Computed properties of MgY2CoC (P4/mmm)

The starting structure is a calculated one from the Alexandria database (agm001615754).

We optimised the atoms and lattice with plane-wave r2SCAN in our DFT code, keeping the symmetry. For comparison we relaxed it with PBEsol (our DFT code), the machine-learned potential PET-OMat-S and the hybrid HSE06 (our DFT code).

Computing times, on virtual CPUs of a shared AMD EPYC server
Method | k-points | One run
r2SCAN (our DFT code) | 7×7×10 | 35 s on 1 CPU
r2SCAN (VASP) | 7×7×10 | not given
PBEsol (our DFT code) | 7×7×10 | 23 s on 1 CPU
r2SCAN (our DFT code, second run) | 7×7×10 | 22 s on 1 CPU
HSE06 (our DFT code) | 7×7×10 | 50 s on 4 CPUs
HISS (our DFT code) | 7×7×10 | 62 s on 4 CPUs
PET-OMat-S | n/a | under 1 s on 1 CPU
One run is the wall time to compute the 5-atom cell from scratch, at fixed geometry with those k-points, plus any analysis of its bands, orbitals and charges, which differs between methods.

The properties listed below are for a state with no moment on Co. The formation energy's elemental references include diamond-cubic C. HSE06 tends to make a metal's bands too wide and its moments too large, so a GGA is often nearer to measurement. The density of states is a broadened average over interpolated bands, and can be 20% or more from the value at the Fermi level itself.

The crystal is tetragonal (P4/mmm). Its primitive cell in POSCAR format:
MgY2CoC
1.0
5.0825 0 0
0 5.0825 0
0 0 3.6499
C Mg Co Y
1 1 1 2
Direct
0.5 0.5 0.5
0 0 0
0.5 0.5 0
0 0.5 0.5
0.5 0 0.5

At 0 K, PBEsol finds no imaginary vibration at the zone centre.

Formation energy (eV/atom): r2SCAN gives −0.249, PBEsol gives −0.259, PET-OMat-S gives −0.254, HSE06 gives −0.119
Bulk modulus (GPa): PBEsol gives 97, PET-OMat-S gives 90, HSE06 gives 96
Density of states within 0.4 eV of E_F (states/eV per atom): r2SCAN gives 0.55, PBEsol gives 0.61, HSE06 gives 0.43
Shear modulus (GPa): PBEsol gives 55, PET-OMat-S gives 47, HSE06 gives 54